Relaxed structures from a DFT study of Zr on Ta's site in LiTaO3 (R3c)

They can include metastable forms and reference structures, such as a clean host or a free molecule. Learned potentials proposed many of the starting structures, and made any amorphous part.

A periodic cell (Li38O114Ta37Zr, charge +1), relaxed in r2SCAN:
190
Lattice="7.706 10.3812 4.6005 12.8434 -1.483 -4.6005 -5.1374 11.8642 -4.6005" pbc="T T T"
O 6.152 10.558 -7.585
O 8.638 11.754 -7.623
O 8.151 8.702 -7.178
Li 5.226 8.883 -6.997
Li 7.686 13.47 -6.912
Li 10.323 8.863 -6.733
Ta 10.282 5.916 -6.181
Ta 2.601 10.343 -6.21
Zr 7.792 10.643 -6.188
Ta 10.268 14.814 -6.17
O 7.269 8.634 -5.963
O 4.325 10.13 -5.267
O 12.2 3.006 -5.207
O 9.276 4.599 -5.213
O 6.786 5.697 -5.241
O 11.939 5.696 -5.234
O 9.703 7.442 -5.2
O 4.58 7.509 -5.223
O 11.875 9.038 -5.21
O 1.607 9.057 -5.197
O -0.917 10.166 -5.221
O 9.488 10.224 -5.18
O 1.965 11.881 -5.217
O 12.202 11.904 -5.218
O 4.137 13.504 -5.215
O 9.251 13.489 -5.227
O 11.916 14.606 -5.215
O 6.782 14.679 -5.198
O 9.632 16.349 -5.211
O 11.829 17.949 -5.223
O 6.924 12.03 -5.124
Li 10.274 2.954 -4.557
Li 7.803 7.305 -4.595
Li 2.533 7.369 -4.586
Li 0.024 11.834 -4.572
Li 7.703 16.333 -4.552
Li 12.775 16.285 -4.575
Li 12.822 7.405 -4.536
Li 5.103 11.869 -4.532
Li 10.313 11.886 -4.511
Ta 15.337 17.592 -3.993
Ta 10.282 0.013 -3.875
Ta 7.715 4.432 -3.88
Ta 12.812 4.45 -3.854
Ta 0 8.892 -3.871
Ta 10.271 8.945 -3.872
Ta 2.552 13.301 -3.904
Ta 12.843 13.326 -3.871
Ta -2.502 13.356 -3.917
Ta 10.254 17.783 -3.879
Ta 4.956 8.899 -3.796
Ta 7.686 13.361 -3.848
O 6.151 7.633 -3.007
O 5.801 10.413 -2.977
O 1.01 16.454 -2.96
O 13.683 17.494 -3.036
O 8.636 -0.207 -2.91
O 5.793 1.529 -2.913
O 10.919 1.557 -2.921
O 3.58 3.141 -2.922
O 8.702 3.124 -2.908
O 13.849 3.133 -2.914
O 6.056 4.246 -2.92
O 11.175 4.255 -2.91
O 3.211 6.024 -2.938
O 8.337 5.992 -2.946
O 13.483 5.975 -2.915
O 0.993 7.57 -2.897
O 11.293 7.59 -2.909
O -1.652 8.684 -2.92
O 8.611 8.713 -2.947
O 13.776 8.695 -2.898
O 3.402 8.758 -2.867
O 0.641 10.433 -2.926
O 10.948 10.428 -2.863
O 16.06 10.42 -2.917
O -1.576 12.013 -2.916
O 3.583 12.005 -2.933
O 8.709 12.046 -2.896
O 13.848 12.004 -2.923
O 0.921 13.132 -2.929
O 11.197 13.129 -2.914
O 16.324 13.133 -2.923
O 3.238 14.848 -2.931
O 13.484 14.847 -2.905
O -1.909 14.884 -2.929
O 8.352 14.917 -2.917
O 16.401 16.408 -2.933
O 6.124 16.484 -2.909
O 11.242 16.466 -2.895
O 3.47 17.589 -2.92
O 8.611 17.612 -2.916
O 10.941 19.32 -2.93
O 6.062 13.175 -2.847
Li 7.715 1.474 -2.27
Li -0.024 5.919 -2.265
Li 5.139 5.947 -2.279
Li 15.407 5.929 -2.252
Li 10.263 5.955 -2.271
Li -0.007 14.825 -2.261
Li 10.264 14.824 -2.258
Li 7.689 19.282 -2.26
Li 2.516 10.433 -2.189
Li 7.699 10.39 -2.244
Li 12.854 10.375 -2.24
Li 5.16 14.831 -2.244
Li 15.405 14.789 -2.236
Ta 0.016 2.977 -1.579
Ta 5.151 2.985 -1.592
Ta 10.273 2.968 -1.551
Ta 7.702 7.431 -1.599
Ta 12.825 7.421 -1.576
Ta 17.976 7.41 -1.564
Ta -0.004 11.852 -1.567
Ta 5.134 11.864 -1.571
Ta 10.279 11.862 -1.556
Ta 15.415 11.854 -1.575
Ta 2.595 16.211 -1.648
Ta 7.702 16.312 -1.578
Ta 12.853 16.302 -1.592
Ta 5.14 20.774 -1.569
Ta 2.514 7.366 -1.521
O 1.678 2.763 -0.661
O 6.669 6.115 -0.668
O 1.875 17.779 -0.663
O 1.905 0.037 -0.601
O 4.152 1.624 -0.642
O 6.786 2.746 -0.619
O 4.485 4.49 -0.62
O 9.603 4.505 -0.617
O 1.566 6.042 -0.594
O 11.821 6.099 -0.609
O 4.201 7.211 -0.626
O 9.332 7.217 -0.63
O 14.485 7.196 -0.618
O 1.903 8.919 -0.588
O 7.054 8.949 -0.628
O 12.204 8.944 -0.589
O 17.338 8.944 -0.624
O 4.13 10.525 -0.627
O 9.272 10.538 -0.609
O 14.406 10.535 -0.61
O 19.532 10.561 -0.647
O 1.658 11.643 -0.63
O 6.781 11.639 -0.624
O 11.921 11.663 -0.582
O 17.058 11.666 -0.629
O 4.478 13.371 -0.606
O 9.638 13.407 -0.607
O 14.765 13.386 -0.618
O 1.561 14.968 -0.635
O 6.689 14.996 -0.624
O 11.834 15.013 -0.614
O 4.208 16.096 -0.633
O 9.345 16.109 -0.615
O 7.072 17.859 -0.617
O 1.651 20.537 -0.587
O 4.114 19.48 -0.529
Li 7.683 4.463 -0.012
Li 10.272 8.895 0.042
Li 15.415 8.886 0.012
Li 7.701 13.346 0.029
Li 12.841 13.353 0.033
Li 5.16 17.784 0.042
Li 2.568 4.428 0.064
Li 5.134 8.893 0.055
Li 2.562 13.326 0.053
Ta 5.129 5.93 0.721
Ta 10.262 5.927 0.722
Ta 2.571 10.37 0.735
Ta 7.703 10.378 0.728
Ta 12.853 10.382 0.735
Ta 5.133 14.819 0.729
Ta 10.273 14.842 0.726
O 3.493 5.72 1.689
O 5.783 7.454 1.681
O 10.883 7.458 1.702
O 3.581 9.05 1.685
O 8.707 9.053 1.693
O 13.87 9.055 1.705
O 6.066 10.163 1.694
O 11.204 10.169 1.709
O 8.349 11.912 1.672
O 6.149 13.508 1.667
O 8.624 14.642 1.679
O 5.786 16.352 1.672
Li 7.695 7.414 2.256
Li 5.149 11.865 2.341
Li 10.275 11.884 2.306
Li 7.639 10.436 4.542

A periodic cell (Li38O114Ta37Zr, charge +3), relaxed in r2SCAN:
190
Lattice="7.706 10.3812 4.6005 12.8434 -1.483 -4.6005 -5.1374 11.8642 -4.6005" pbc="T T T"
O 6.109 10.515 -7.554
O 8.623 11.826 -7.598
O 8.295 8.743 -7.346
Li 4.985 9.037 -6.973
Li 7.666 13.508 -6.915
Li 10.363 8.864 -6.715
O 7.297 8.24 -6.392
Zr 7.761 10.684 -6.294
Ta 10.264 5.919 -6.181
Ta 2.555 10.364 -6.194
Ta 10.243 14.802 -6.176
O 4.308 10.117 -5.272
O 12.181 3.006 -5.187
O 9.259 4.601 -5.218
O 6.797 5.718 -5.218
O 11.918 5.704 -5.227
O 9.67 7.438 -5.195
O 4.581 7.51 -5.192
O 1.604 9.064 -5.18
O 11.831 9.067 -5.207
O 9.349 10.142 -5.187
O -0.906 10.181 -5.226
O 1.935 11.9 -5.205
O 12.2 11.922 -5.176
O 4.121 13.506 -5.2
O 9.242 13.483 -5.225
O 11.905 14.591 -5.227
O 6.78 14.669 -5.196
O 9.657 16.342 -5.181
O 11.867 17.956 -5.207
O 6.937 11.996 -5.125
Li 12.692 16.236 -4.7
Li 2.511 7.369 -4.566
Li 10.266 2.962 -4.543
Li 7.846 7.218 -4.464
Li 12.806 7.424 -4.541
Li 0.018 11.841 -4.543
Li 5.098 11.86 -4.541
Li 10.277 11.859 -4.514
Li 7.706 16.328 -4.55
Ta 15.539 17.59 -4.223
Ta 10.262 0.022 -3.867
Ta 7.713 4.418 -3.868
Ta -0.004 8.904 -3.854
Ta 10.252 8.942 -3.865
Ta 2.54 13.301 -3.894
Ta -2.492 13.364 -3.933
Ta 12.84 13.37 -3.862
Ta 10.249 17.82 -3.908
Ta 12.793 4.465 -3.847
Ta 4.923 8.905 -3.765
Ta 7.677 13.359 -3.847
O 6.136 7.644 -2.993
O 5.779 10.42 -2.968
O 16.397 16.444 -2.954
O 8.629 -0.197 -2.897
O 5.784 1.544 -2.918
O 10.915 1.543 -2.901
O 8.701 3.116 -2.9
O 13.839 3.147 -2.902
O 3.567 3.156 -2.91
O 6.049 4.249 -2.907
O 11.162 4.249 -2.896
O 3.193 6.031 -2.931
O 8.326 5.983 -2.931
O 13.468 5.983 -2.906
O 0.978 7.575 -2.884
O 11.275 7.593 -2.897
O -1.661 8.687 -2.922
O 8.592 8.693 -2.939
O 13.764 8.705 -2.891
O 0.621 10.447 -2.907
O 16.043 10.436 -2.909
O 10.913 10.456 -2.899
O -1.598 12.034 -2.89
O 3.564 12.009 -2.922
O 8.712 12.056 -2.893
O 13.842 12.053 -2.903
O 0.906 13.147 -2.91
O 16.322 13.149 -2.906
O 11.21 13.183 -2.881
O -1.917 14.889 -2.936
O 3.232 14.854 -2.918
O 8.35 14.913 -2.917
O 13.493 14.969 -2.936
O 1.008 16.47 -2.946
O 6.138 16.496 -2.895
O 11.41 16.594 -2.914
O 3.477 17.599 -2.904
O 8.649 17.589 -2.907
O 10.887 19.37 -2.948
O 3.368 8.769 -2.842
O 6.055 13.171 -2.849
O 14.018 17.959 -2.662
Li 7.708 1.486 -2.257
Li 15.394 5.932 -2.277
Li 5.122 5.956 -2.27
Li 10.249 5.951 -2.254
Li 7.694 10.392 -2.27
Li 12.834 10.396 -2.274
Li 10.254 14.862 -2.27
Li 7.698 19.257 -2.253
Li -0.049 5.94 -2.246
Li 2.493 10.442 -2.168
Li -0.02 14.844 -2.25
Li 5.17 14.832 -2.246
Li 15.404 14.834 -2.249
Ta 2.598 16.204 -1.662
Ta 5.223 20.854 -1.654
Ta -0.014 2.978 -1.557
Ta 5.149 2.999 -1.588
Ta 7.685 7.429 -1.579
Ta 12.811 7.43 -1.581
Ta 17.975 7.418 -1.583
Ta 5.12 11.869 -1.567
Ta 10.271 11.887 -1.556
Ta 15.421 11.883 -1.584
Ta 7.709 16.304 -1.573
Ta 10.263 2.969 -1.534
Ta 2.494 7.372 -1.503
Ta -0.014 11.88 -1.549
Ta 12.824 16.257 -1.507
O 1.665 2.752 -0.665
O 6.656 6.111 -0.657
O 1.89 -0.004 -0.565
O 4.14 1.621 -0.64
O 6.773 2.754 -0.606
O 4.466 4.491 -0.61
O 9.604 4.504 -0.597
O 1.542 6.043 -0.584
O 11.823 6.103 -0.602
O 4.186 7.208 -0.623
O 9.318 7.211 -0.612
O 14.496 7.196 -0.629
O 1.89 8.923 -0.564
O 7.052 8.946 -0.604
O 17.352 8.94 -0.615
O 12.201 8.95 -0.585
O 4.12 10.534 -0.613
O 14.416 10.539 -0.606
O 9.274 10.552 -0.61
O 19.528 10.554 -0.625
O 1.64 11.649 -0.611
O 6.773 11.646 -0.623
O 11.924 11.662 -0.6
O 17.053 11.662 -0.611
O 4.472 13.384 -0.602
O 9.634 13.412 -0.581
O 14.749 13.394 -0.607
O 1.559 14.992 -0.62
O 6.689 15.002 -0.611
O 11.855 14.997 -0.576
O 4.198 16.11 -0.624
O 9.378 16.095 -0.634
O 1.803 17.774 -0.622
O 7.105 17.863 -0.619
O 4.221 19.387 -0.63
O 1.685 20.507 -0.617
Li 7.67 4.467 -0.026
Li 5.125 8.892 0.048
Li 10.262 8.896 -0.007
Li 15.426 8.887 0.013
Li 7.685 13.347 0.032
Li 5.264 17.716 0.048
Li 2.542 4.433 0.064
Li 2.55 13.337 0.055
Li 12.834 13.331 0.068
Ta 5.105 5.928 0.723
Ta 10.27 5.93 0.731
Ta 2.56 10.381 0.743
Ta 7.707 10.406 0.72
Ta 12.896 10.404 0.693
Ta 5.128 14.819 0.73
Ta 10.224 14.847 0.768
O 3.483 5.727 1.703
O 5.769 7.465 1.661
O 10.906 7.483 1.676
O 3.581 9.063 1.702
O 8.723 9.081 1.687
O 13.843 9.069 1.719
O 6.082 10.172 1.712
O 11.205 10.223 1.701
O 8.341 11.936 1.675
O 6.135 13.512 1.683
O 8.593 14.666 1.703
O 5.771 16.366 1.663
Li 7.686 7.457 1.973
Li 5.137 11.864 2.341
Li 10.258 11.944 2.289
Li 7.639 10.404 4.373

A periodic cell (Li38O114Ta37Zr, charge +2, atomic moments summing to 0.9 μB), relaxed in r2SCAN:
190
Lattice="7.706 10.3812 4.6005 12.8434 -1.483 -4.6005 -5.1374 11.8642 -4.6005" pbc="T T T"
O 8.633 11.854 -7.611
O 6.155 10.511 -7.537
O 8.261 8.759 -7.267
Li 5.092 8.882 -7.101
Li 7.676 13.538 -6.903
Li 10.422 8.883 -6.727
Ta 10.276 5.919 -6.18
Ta 2.584 10.343 -6.2
Zr 7.803 10.752 -6.225
Ta 10.262 14.812 -6.165
O 7.554 8.561 -6.117
O 4.306 10.136 -5.252
O 12.192 3.011 -5.196
O 9.267 4.605 -5.211
O 6.791 5.708 -5.228
O 11.924 5.709 -5.224
O 4.613 7.542 -5.226
O 9.676 7.451 -5.196
O 1.599 9.057 -5.184
O 11.847 9.057 -5.214
O -0.928 10.169 -5.21
O 9.436 10.215 -5.183
O 1.944 11.887 -5.213
O 12.192 11.914 -5.199
O 4.128 13.502 -5.208
O 9.24 13.489 -5.224
O 11.906 14.605 -5.205
O 6.778 14.687 -5.19
O 9.624 16.351 -5.201
O 11.826 17.953 -5.209
O 6.911 12.044 -5.109
Li 2.526 7.37 -4.578
Li 0.01 11.831 -4.567
Li 12.714 16.274 -4.568
Li 10.27 2.952 -4.549
Li 7.826 7.222 -4.476
Li 12.813 7.42 -4.53
Li 5.094 11.873 -4.517
Li 10.3 11.892 -4.489
Li 7.688 16.341 -4.547
Ta 15.314 17.526 -4.073
Ta 10.29 0.006 -3.856
Ta 7.713 4.421 -3.871
Ta -0.001 8.898 -3.857
Ta 10.266 8.95 -3.859
Ta 2.541 13.288 -3.91
Ta 12.844 13.338 -3.859
Ta -2.491 13.376 -3.928
Ta 10.229 17.781 -3.882
Ta 12.803 4.462 -3.846
Ta 4.935 8.914 -3.774
Ta 7.683 13.382 -3.826
O 6.146 7.647 -3.004
O 5.793 10.426 -2.968
O 1.01 16.448 -2.968
O 13.72 17.563 -2.993
O 8.647 -0.215 -2.894
O 5.784 1.535 -2.905
O 10.922 1.541 -2.899
O 8.704 3.118 -2.903
O 3.578 3.154 -2.92
O 13.849 3.152 -2.907
O 11.168 4.247 -2.901
O 6.053 4.252 -2.911
O 3.204 6.04 -2.931
O 8.327 5.992 -2.938
O 13.468 5.985 -2.907
O 0.98 7.574 -2.881
O 11.278 7.596 -2.904
O -1.66 8.692 -2.911
O 8.597 8.71 -2.949
O 13.764 8.704 -2.889
O 0.627 10.443 -2.914
O 10.931 10.442 -2.868
O 16.053 10.423 -2.9
O -1.588 12.035 -2.903
O 3.574 12.007 -2.926
O 13.847 12.019 -2.906
O 8.706 12.057 -2.89
O 0.913 13.141 -2.919
O 11.2 13.144 -2.897
O 16.324 13.135 -2.899
O 3.246 14.836 -2.929
O -1.906 14.9 -2.929
O 8.356 14.93 -2.906
O 13.487 14.879 -2.909
O 16.386 16.44 -2.927
O 6.121 16.487 -2.9
O 11.26 16.495 -2.894
O 3.467 17.583 -2.914
O 8.599 17.615 -2.909
O 10.906 19.332 -2.932
O 3.381 8.767 -2.849
O 6.059 13.183 -2.834
Li 7.711 1.473 -2.274
Li -0.034 5.925 -2.26
Li 15.392 5.932 -2.253
Li 5.133 5.957 -2.275
Li 10.253 5.954 -2.258
Li -0.016 14.837 -2.251
Li 7.675 19.285 -2.251
Li 2.501 10.438 -2.169
Li 7.694 10.398 -2.247
Li 12.843 10.387 -2.231
Li 5.172 14.831 -2.235
Li 10.27 14.845 -2.245
Li 15.403 14.793 -2.216
Ta 2.601 16.179 -1.672
Ta 0.009 2.988 -1.569
Ta 5.151 2.998 -1.592
Ta 7.69 7.438 -1.581
Ta 12.815 7.43 -1.567
Ta 17.969 7.403 -1.564
Ta 15.413 11.849 -1.559
Ta -0.002 11.876 -1.557
Ta 5.123 11.87 -1.559
Ta 7.692 16.321 -1.561
Ta 12.861 16.316 -1.584
Ta 5.134 20.776 -1.561
Ta 10.265 2.972 -1.536
Ta 2.505 7.372 -1.506
Ta 10.271 11.878 -1.545
O 1.681 2.77 -0.669
O 6.658 6.119 -0.665
O 1.814 17.743 -0.676
O 1.89 0.029 -0.567
O 4.147 1.629 -0.638
O 6.781 2.751 -0.613
O 4.474 4.496 -0.615
O 9.594 4.506 -0.608
O 1.552 6.047 -0.585
O 11.81 6.106 -0.604
O 4.192 7.214 -0.614
O 9.321 7.22 -0.617
O 14.477 7.199 -0.617
O 1.895 8.925 -0.569
O 12.192 8.95 -0.579
O 17.354 8.93 -0.594
O 7.045 8.954 -0.616
O 4.122 10.533 -0.613
O 9.264 10.548 -0.604
O 14.399 10.537 -0.594
O 19.536 10.56 -0.624
O 1.649 11.649 -0.615
O 6.772 11.647 -0.614
O 17.054 11.645 -0.598
O 11.913 11.664 -0.576
O 4.47 13.38 -0.594
O 9.636 13.42 -0.596
O 14.762 13.389 -0.607
O 1.555 14.966 -0.633
O 6.68 15.003 -0.611
O 11.833 15.043 -0.604
O 4.192 16.104 -0.62
O 9.341 16.12 -0.608
O 7.066 17.867 -0.606
O 4.101 19.453 -0.556
O 1.659 20.528 -0.582
Li 7.669 4.466 -0.029
Li 15.412 8.885 0.023
Li 7.696 13.356 0.039
Li 12.829 13.36 0.034
Li 5.171 17.784 0.044
Li 2.556 4.44 0.068
Li 5.125 8.897 0.06
Li 10.258 8.902 0.051
Li 2.556 13.33 0.073
Ta 5.119 5.928 0.728
Ta 10.259 5.93 0.733
Ta 2.562 10.374 0.747
Ta 7.696 10.392 0.733
Ta 12.841 10.387 0.746
Ta 5.123 14.821 0.74
Ta 10.265 14.857 0.738
O 3.491 5.728 1.704
O 5.78 7.455 1.684
O 10.875 7.463 1.71
O 3.576 9.057 1.703
O 8.704 9.067 1.698
O 13.856 9.063 1.719
O 6.066 10.167 1.712
O 11.193 10.176 1.727
O 8.341 11.923 1.681
O 6.141 13.516 1.684
O 8.618 14.652 1.69
O 5.77 16.366 1.676
Li 7.7 7.432 2.173
Li 10.268 11.902 2.294
Li 5.146 11.866 2.355
Li 7.643 10.418 4.43

A periodic cell (Li16O48Ta15Zr, charge +2, atomic moments summing to 0.9 μB), relaxed in r2SCAN:
80
Lattice="5.1374 -8.8982 0 -5.1374 -8.8982 0 -5.1374 -2.9661 -9.201" pbc="T T T"
Li -5.128 -11.935 -9.159
Li -7.682 -7.391 -9.181
Li -2.568 -7.377 -9.134
Ta -5.151 -14.851 -8.484
Ta -7.652 -10.354 -8.48
Ta -2.681 -10.345 -8.546
Ta -5.113 -5.906 -8.491
O -4.196 -19.201 -7.554
O -1.856 -11.837 -7.607
O -4.478 -4.353 -7.581
O -4.083 -16.073 -7.476
O -6.794 -15.083 -7.526
O -1.613 -15 -7.522
O -4.593 -13.273 -7.518
O -4.295 -10.579 -7.534
O -1.933 -8.926 -7.499
O -6.997 -8.813 -7.52
O -4.117 -7.237 -7.514
O -6.806 -11.696 -7.409
Li -2.754 -13.457 -7.004
Li -7.705 -13.421 -7.035
Li -5.11 -8.876 -6.857
Li -5.127 -17.586 -6.816
Zr -0.202 -11.565 -6.62
Ta -2.482 -16.312 -6.192
Ta -5.16 -11.858 -6.166
Ta -2.574 -7.436 -6.178
O -3.534 -17.553 -5.199
O -3.01 -14.658 -5.248
O -6.204 -13.159 -5.18
O -3.465 -12.094 -5.221
O -5.786 -10.33 -5.2
O -0.696 -10.22 -5.221
O -3.558 -8.758 -5.204
O -6 -7.612 -5.201
O -0.903 -7.583 -5.244
O -3.178 -5.908 -5.17
O -0.111 -13.072 -5.01
O 1.054 -12.377 -4.971
Li -5.09 -14.882 -4.654
Li -2.547 -10.384 -4.552
Li -2.49 -19.09 -4.42
Li -5.042 -6.089 -4.381
Ta -5.111 -8.925 -3.879
Ta -0.028 -8.898 -3.904
Ta -2.718 -13.344 -3.776
Ta -2.501 -4.598 -3.773
O -1.891 -11.809 -2.974
O 1.01 -10.227 -2.974
O -2.001 -2.924 -3
O -1.632 -18.021 -2.922
O -1.542 -14.605 -2.931
O -4.307 -13.505 -2.891
O -4.126 -10.227 -2.885
O -1.637 -9.079 -2.887
O -4.517 -7.398 -2.87
O 0.649 -7.308 -2.949
O 1.001 -13.625 -2.784
O -1.568 -5.888 -2.834
Li -2.558 -16.331 -2.356
Li 0.02 -11.889 -2.275
Li -2.622 -7.479 -2.218
Li -0.076 -2.918 -2.218
Ta -2.534 -10.388 -1.586
Ta 2.517 -10.385 -1.597
Ta 0 -14.844 -1.521
Ta -0.008 -5.993 -1.534
O 1.858 -8.83 -0.698
O -0.943 -1.739 -0.692
O -1.021 -16.193 -0.603
O -0.658 -13.322 -0.572
O -3.55 -11.703 -0.625
O 1.551 -11.704 -0.613
O -0.902 -10.608 -0.625
Li -5.12 -8.954 -0.586
O -3.163 -8.849 -0.605
O -0.944 -7.307 -0.55
O -3.456 -6.153 -0.614
O 1.677 -6.091 -0.639
O -0.628 -4.424 -0.621

A periodic cell (Li16O48Ta15Zr, charge +3), relaxed in HSE06:
80
Lattice="5.1374 -8.8982 0 -5.1374 -8.8982 0 -5.1374 -2.9661 -9.201" pbc="T T T"
Li -7.581 -16.394 -9.121
Li -5.098 -11.899 -9.134
Ta -5.019 -6.15 -8.784
Ta -5.149 -14.789 -8.479
Ta -2.608 -10.363 -8.474
Ta -7.654 -10.323 -8.464
O -4.215 -19.259 -7.535
O -3.978 -15.991 -7.484
O -6.736 -15.067 -7.488
O -4.549 -13.227 -7.544
O -1.594 -11.69 -7.548
O -4.219 -10.576 -7.483
O -7.061 -8.758 -7.516
O -1.922 -8.837 -7.535
O -4.126 -7.264 -7.522
O -6.747 -11.637 -7.421
O -4.599 -4.609 -7.306
O -1.377 -14.66 -7.217
Li -5.164 -17.546 -7.001
Li -2.729 -13.193 -6.982
Li -5.129 -8.881 -6.848
Li -2.482 -4.492 -6.717
O -0.432 -13.996 -6.38
Zr 0.056 -11.557 -6.292
Ta -5.149 -11.854 -6.16
Ta -2.573 -7.452 -6.163
Ta -2.595 -16.36 -6.066
O -3.569 -17.637 -5.161
O -6.119 -13.166 -5.187
O -3.418 -12.149 -5.237
O -5.739 -10.351 -5.155
O -3.567 -8.735 -5.186
O -6.051 -7.651 -5.194
O -0.9 -7.65 -5.229
O -3.139 -5.912 -5.191
O -3.509 -3.222 -5.181
O -3.105 -14.748 -5.137
O -0.761 -10.299 -5.047
Li -0.111 -5.966 -4.668
Li -2.644 -10.422 -4.586
Li -4.987 -6.131 -4.481
Li -2.543 -1.545 -4.49
Ta -5.143 -8.907 -3.855
Ta -0.048 -8.925 -3.863
Ta -2.611 -4.419 -3.873
Ta -2.784 -13.33 -3.719
O -1.615 -18.018 -2.868
O -1.561 -14.569 -2.947
O 0.901 -13.563 -2.921
O -1.945 -11.805 -2.939
O -4.106 -10.199 -2.873
O 0.996 -10.167 -2.872
O -4.523 -7.351 -2.924
O 0.643 -7.325 -2.924
O -1.564 -5.746 -2.885
O -1.97 -2.892 -2.915
O -4.327 -13.447 -2.78
O -1.649 -9.012 -2.8
Li -5.248 -11.731 -2.504
Li -0.013 -11.866 -2.286
Li 2.602 -7.426 -2.257
Li -2.65 -7.308 -2.322
Ta -0.02 -14.822 -1.58
Ta 2.553 -10.378 -1.552
Ta -2.526 -10.282 -1.587
Ta -0.037 -6.069 -1.617
O -1.065 -16.113 -0.662
O -3.491 -6.199 -0.659
O -0.575 -13.303 -0.565
O -3.5 -11.751 -0.597
O 1.579 -11.686 -0.59
O -0.921 -10.598 -0.613
O 1.937 -8.844 -0.604
O -1.012 -7.309 -0.577
O 1.585 -6.12 -0.605
O -0.895 -1.758 -0.608
O -3.239 -8.921 -0.477
O -0.775 -4.495 -0.543
Li -0.097 -17.765 -0.248
Li 2.4 -13.413 -0.108

A periodic cell (Li16O48Ta15Zr, charge +2, net moment 1 μB), relaxed in HSE06:
80
Lattice="5.1374 -8.8982 0 -5.1374 -8.8982 0 -5.1374 -2.9661 -9.201" pbc="T T T"
Li -2.713 -16.335 -9.168
Li -5.099 -11.922 -9.145
Li -2.548 -7.427 -9.145
Ta -5.248 -6.213 -8.651
Ta -5.176 -14.819 -8.475
Ta -7.649 -10.363 -8.483
Ta -2.568 -10.367 -8.468
O -4.211 -19.288 -7.583
O -1.679 -15.075 -7.562
O -4.126 -16.082 -7.491
O -6.794 -15.038 -7.504
O -4.53 -13.265 -7.542
O -6.71 -11.665 -7.455
O -1.545 -11.686 -7.54
O -4.19 -10.589 -7.49
O -7.061 -8.841 -7.51
O -1.924 -8.829 -7.522
O -4.157 -7.268 -7.511
O -4.631 -4.592 -7.211
Li -2.622 -13.355 -7.14
Li -5.16 -17.575 -6.943
Li -5.133 -8.922 -6.816
Li -7.53 -13.359 -6.716
Ta -2.565 -16.31 -6.161
Ta -5.095 -11.865 -6.17
Zr 0.102 -11.496 -6.214
Ta -2.576 -7.427 -6.161
O -0.162 -13.664 -6.101
O -3.608 -17.606 -5.218
O -3.078 -14.713 -5.201
O -6.089 -13.167 -5.197
O -3.401 -12.117 -5.224
O -5.72 -10.349 -5.188
O -3.577 -8.713 -5.189
O -6.072 -7.661 -5.203
O -0.933 -7.614 -5.205
O -3.142 -5.878 -5.198
O -3.408 -3.138 -5.174
O -0.795 -10.247 -5.058
Li -0.085 -5.964 -4.668
Li -2.639 -10.381 -4.516
Li 2.613 -10.357 -4.514
Li -5.006 -6.142 -4.486
Ta -5.151 -8.91 -3.865
Ta -2.572 -4.4 -3.866
Ta -0.047 -8.901 -3.848
Ta -2.763 -13.338 -3.75
O -1.537 -14.572 -2.985
O -1.627 -18.025 -2.887
O 0.923 -13.539 -2.934
O -1.954 -11.819 -2.924
O -4.113 -10.199 -2.892
O 1.005 -10.169 -2.886
O -4.528 -7.349 -2.935
O 0.684 -7.314 -2.946
O -1.546 -5.761 -2.919
O -1.921 -2.905 -2.869
O -4.3 -13.471 -2.803
O -1.636 -9.048 -2.797
Li -2.505 -16.32 -2.277
Li -5.193 -11.752 -2.327
Li -0.025 -11.845 -2.259
Li -2.634 -7.359 -2.346
Ta 0.009 -14.802 -1.586
Ta -0.022 -6.086 -1.62
Ta -2.589 -10.353 -1.534
Ta 2.547 -10.384 -1.548
O -1.052 -16.097 -0.671
O -3.482 -6.161 -0.664
O -0.624 -13.291 -0.603
O -3.627 -11.681 -0.557
O 1.538 -11.68 -0.604
O -0.951 -10.6 -0.601
O 1.949 -8.843 -0.598
O -1.001 -7.329 -0.607
O 1.591 -6.128 -0.603
O -0.765 -4.521 -0.621
O -0.931 -1.726 -0.559
O -3.257 -8.896 -0.516
Li -0.094 -17.743 -0.195
